Relaxed structures: Pb2CdSnSe4

Superlattices of Pb2CdSnSe4 and Pb2CdSnS4 were built with (100) interfaces. Each has n planes of Se and then n of S, and n was varied. Indices refer to the conventional cell of the ordered crystal (P2/m). Each stands free: its atoms and lattice relaxed, so the two kinds of layer share one in-plane lattice. The two pure crystals are given unstrained, in the same structure.

Pb2CdSnSe4 (P2/m), relaxed in PBEsol (VASP):
{"group": "P2/m", "cell": {"a": 7.26, "b": 4.204, "c": 7.313, "beta": 109.49}, "sites": [["Cd", "1f", 0, 0.5, 0.5], ["Pb", "1a", 0, 0, 0], ["Pb", "1e", 0.5, 0.5, 0], ["Se", "2m", 0.2358, 0, 0.7303], ["Se", "2n", 0.2478, 0.5, 0.2633], ["Sn", "1g", 0.5, 0, 0.5]]}

Pb2CdSnSe4 (P2/m), relaxed in SOGGA (VASP):
{"group": "P2/m", "cell": {"a": 7.215, "b": 4.183, "c": 7.28, "beta": 109.49}, "sites": [["Cd", "1f", 0, 0.5, 0.5], ["Pb", "1a", 0, 0, 0], ["Pb", "1e", 0.5, 0.5, 0], ["Se", "2m", 0.2358, 0, 0.7299], ["Se", "2n", 0.248, 0.5, 0.2637], ["Sn", "1g", 0.5, 0, 0.5]]}

Pb2CdSnSe2S2 (Pm), 1 + 1 superlattice, relaxed in PBEsol (VASP):
{"group": "Pm", "cell": {"a": 7.126, "b": 4.128, "c": 7.192, "beta": 109.45}, "sites": [["Cd", "1b", 0.9852, 0.5, 0.4945], ["Pb", "1a", 0.993, 0, 0.9972], ["Pb", "1b", 0.5049, 0.5, 0.0014], ["S", "1a", 0.765, 0, 0.2745], ["S", "1b", 0.7522, 0.5, 0.7331], ["Se", "1a", 0.2365, 0, 0.7329], ["Se", "1b", 0.2476, 0.5, 0.2623], ["Sn", "1a", 0.5157, 0, 0.5041]]}

Pb2CdSnSe2S2 (Pm), 1 + 1 superlattice, relaxed in SOGGA (VASP):
{"group": "Pm", "cell": {"a": 7.079, "b": 4.109, "c": 7.162, "beta": 109.48}, "sites": [["Cd", "1b", 0.9852, 0.5, 0.4947], ["Pb", "1a", 0.9924, 0, 0.9967], ["Pb", "1b", 0.5057, 0.5, 0.0019], ["S", "1a", 0.765, 0, 0.2749], ["S", "1b", 0.7519, 0.5, 0.7326], ["Se", "1a", 0.2364, 0, 0.7324], ["Se", "1b", 0.2479, 0.5, 0.2627], ["Sn", "1a", 0.5155, 0, 0.504]]}

Pb2CdSnSe2S2 (P2/m), 2 + 2 superlattice, relaxed in PBEsol (VASP):
{"group": "P2/m", "cell": {"a": 7.183, "b": 4.126, "c": 13.667, "beta": 100.23}, "sites": [["Cd", "2n", 0.2441, 0.5, 0.7377], ["Pb", "1b", 0, 0.5, 0], ["Pb", "1h", 0.5, 0.5, 0.5], ["Pb", "2m", 0.2514, 0, 0.2584], ["S", "2m", 0.3597, 0, 0.6268], ["S", "2n", 0.1114, 0.5, 0.3792], ["Se", "2m", 0.1364, 0, 0.8626], ["Se", "2n", 0.3913, 0.5, 0.1312], ["Sn", "1c", 0, 0, 0.5], ["Sn", "1d", 0.5, 0, 0]]}

Pb2CdSnSe2S2 (P2/m), 2 + 2 superlattice, relaxed in SOGGA (VASP):
{"group": "P2/m", "cell": {"a": 7.152, "b": 4.106, "c": 13.581, "beta": 100.31}, "sites": [["Cd", "2n", 0.2441, 0.5, 0.7373], ["Pb", "1b", 0, 0.5, 0], ["Pb", "1h", 0.5, 0.5, 0.5], ["Pb", "2m", 0.2514, 0, 0.2588], ["S", "2m", 0.3592, 0, 0.6266], ["S", "2n", 0.1111, 0.5, 0.3795], ["Se", "2m", 0.1367, 0, 0.8624], ["Se", "2n", 0.3917, 0.5, 0.1314], ["Sn", "1c", 0, 0, 0.5], ["Sn", "1d", 0.5, 0, 0]]}

Pb2CdSnSe2S2 (Pm), 3 + 3 superlattice, relaxed in r2SCAN (VASP):
{"group": "Pm", "cell": {"a": 7.288, "b": 4.184, "c": 20.366, "beta": 90.23}, "sites": [["Cd", "1b", 0.176, 0.5, 0.669], ["Cd", "1b", 0.502, 0.5, 0.9882], ["Cd", "1b", 0.8327, 0.5, 0.336], ["Pb", "1a", 0.3334, 0, 0.3358], ["Pb", "1a", 0.6729, 0, 0.6691], ["Pb", "1a", 0.9999, 0, 0.9909], ["Pb", "1b", 0.1671, 0.5, 0.1627], ["Pb", "1b", 0.5003, 0.5, 0.5066], ["Pb", "1b", 0.8452, 0.5, 0.8293], ["S", "1a", 0.0041, 0, 0.748], ["S", "1a", 0.3153, 0, 0.5925], ["S", "1a", 0.6386, 0, 0.9158], ["S", "1b", 0.178, 0.5, 0.9115], ["S", "1b", 0.4793, 0.5, 0.7481], ["S", "1b", 0.8637, 0.5, 0.5947], ["Se", "1a", 0.3393, 0, 0.0725], ["Se", "1a", 0.6788, 0, 0.4167], ["Se", "1a", 0.9771, 0, 0.2563], ["Se", "1b", 0.1603, 0.5, 0.4245], ["Se", "1b", 0.5077, 0.5, 0.2497], ["Se", "1b", 0.8151, 0.5, 0.0762], ["Sn", "1a", 0.0088, 0, 0.5124], ["Sn", "1a", 0.3391, 0, 0.8304], ["Sn", "1a", 0.6654, 0, 0.1632]]}

Pb2CdSnSe2S2 (Pm), 3 + 3 superlattice, relaxed in PBEsol (VASP):
{"group": "Pm", "cell": {"a": 7.199, "b": 4.138, "c": 20.054, "beta": 90.18}, "sites": [["Cd", "1b", 0.1678, 0.5, 0.6705], ["Cd", "1b", 0.4985, 0.5, 0.9879], ["Cd", "1b", 0.8337, 0.5, 0.3368], ["Pb", "1a", 0.3334, 0, 0.3369], ["Pb", "1a", 0.6674, 0, 0.6699], ["Pb", "1a", 0.9997, 0, 0.9907], ["Pb", "1b", 0.1663, 0.5, 0.1628], ["Pb", "1b", 0.4995, 0.5, 0.5092], ["Pb", "1b", 0.8341, 0.5, 0.8297], ["S", "1a", 0.0138, 0, 0.7462], ["S", "1a", 0.3169, 0, 0.5942], ["S", "1a", 0.6485, 0, 0.9147], ["S", "1b", 0.1814, 0.5, 0.9104], ["S", "1b", 0.4839, 0.5, 0.7485], ["S", "1b", 0.8543, 0.5, 0.5917], ["Se", "1a", 0.3472, 0, 0.0717], ["Se", "1a", 0.6821, 0, 0.4181], ["Se", "1a", 0.9831, 0, 0.2558], ["Se", "1b", 0.1565, 0.5, 0.4233], ["Se", "1b", 0.5121, 0.5, 0.2502], ["Se", "1b", 0.8183, 0.5, 0.0755], ["Sn", "1a", 0.0034, 0, 0.5118], ["Sn", "1a", 0.3326, 0, 0.83], ["Sn", "1a", 0.6656, 0, 0.1635]]}

Pb2CdSnSe2S2 (Pm), 3 + 3 superlattice, relaxed in SOGGA (VASP):
{"group": "Pm", "cell": {"a": 7.172, "b": 4.116, "c": 19.91, "beta": 90.23}, "sites": [["Cd", "1b", 0.168, 0.5, 0.6708], ["Cd", "1b", 0.4989, 0.5, 0.9877], ["Cd", "1b", 0.8328, 0.5, 0.3369], ["Pb", "1a", 0.0002, 0, 0.9904], ["Pb", "1a", 0.333, 0, 0.337], ["Pb", "1a", 0.6671, 0, 0.6699], ["Pb", "1b", 0.1662, 0.5, 0.1628], ["Pb", "1b", 0.4991, 0.5, 0.5097], ["Pb", "1b", 0.8339, 0.5, 0.8297], ["S", "1a", 0.0146, 0, 0.7461], ["S", "1a", 0.3163, 0, 0.5945], ["S", "1a", 0.6481, 0, 0.9145], ["S", "1b", 0.1819, 0.5, 0.91], ["S", "1b", 0.4839, 0.5, 0.7485], ["S", "1b", 0.8542, 0.5, 0.5915], ["Se", "1a", 0.3479, 0, 0.0715], ["Se", "1a", 0.6823, 0, 0.4184], ["Se", "1a", 0.983, 0, 0.2557], ["Se", "1b", 0.1559, 0.5, 0.4234], ["Se", "1b", 0.5129, 0.5, 0.2502], ["Se", "1b", 0.8186, 0.5, 0.0754], ["Sn", "1a", 0.0026, 0, 0.5119], ["Sn", "1a", 0.3325, 0, 0.8299], ["Sn", "1a", 0.6659, 0, 0.1635]]}

Pb2CdSnS4 (P2/m), relaxed in PBEsol (VASP):
{"group": "P2/m", "cell": {"a": 7.001, "b": 4.057, "c": 7.054, "beta": 109.5}, "sites": [["Cd", "1f", 0, 0.5, 0.5], ["Pb", "1a", 0, 0, 0], ["Pb", "1e", 0.5, 0.5, 0], ["S", "2m", 0.2354, 0, 0.7293], ["S", "2n", 0.248, 0.5, 0.2642], ["Sn", "1g", 0.5, 0, 0.5]]}

Pb2CdSnS4 (P2/m), relaxed in SOGGA (VASP):
{"group": "P2/m", "cell": {"a": 6.951, "b": 4.041, "c": 7.023, "beta": 109.53}, "sites": [["Cd", "1f", 0, 0.5, 0.5], ["Pb", "1a", 0, 0, 0], ["Pb", "1e", 0.5, 0.5, 0], ["S", "2m", 0.2355, 0, 0.7288], ["S", "2n", 0.2482, 0.5, 0.2649], ["Sn", "1g", 0.5, 0, 0.5]]}
